Cubic In2NiSn from first principles

This crystal was modelled from Cu2NiSn (Fm-3m; itself made from Cu3Sn by substitution) by replacing Cu by In.

How was it computed?
PBEsol: plane-wave DFT (Quantum ESPRESSO), gave the structure
PET-OMat-S: machine-learned potential, relaxed for itself
PBE: plane-wave DFT (GPAW), relaxed for itself

Computing times, on virtual CPUs of a shared server
Method | k-points | One run
PBEsol (Quantum ESPRESSO) | 12×12×12 | 2.2 min on 4 CPUs
PBE (GPAW) | 12×12×12 | not given
MS2 (VASP) | 12×12×12 | not given
PET-OMat-S | n/a | under 1 s on 1 CPU
One run is the wall time to compute the 4-atom cell from scratch, at fixed geometry with those k-points, plus any analysis of its bands, orbitals and charges, which differs between methods.

A machine-learned potential finds that this structure, once disturbed, distorts and gains at least 335 meV per atom. The density of states is a broadened average over interpolated bands, and can be 20% or more from the value at the Fermi level itself. The properties listed below are for a state with no moment on Ni. The Fermi velocity is from interpolated bands, which at times puts it 10 to 20% too low.

Where are the atoms?
The crystal is cubic, Fm-3m (No. 225), with a = 6.906 Å. Its sites are Ni 4b (0, 0, 1/2); In 8c (1/4, 1/4, 1/4); Sn 4a (0, 0, 0).

What is known of its stability?
At 0 K, local-orbital LDA in the program SIESTA finds it unstable, with imaginary vibration at the zone centre (down to 69i cm⁻¹). In PBEsol it is unstable against its elements.

What does the calculation predict?
Formation energy (eV/atom): PBEsol gives 0.291, PET-OMat-S gives 0.297, PBE gives 0.298
Volume per atom (Å³): PBEsol gives 20.58, PET-OMat-S gives 21.97, PBE gives 21.94
Density of states at E_F (states/eV per atom): PBEsol gives 0.55, PBE gives 0.61
Highest phonon at Γ (cm⁻¹): PET-OMat-S gives 108
Mean Fermi velocity (10⁵ m/s): PBEsol gives 6.0, PBE gives 5.9

It has no band gap in PBEsol.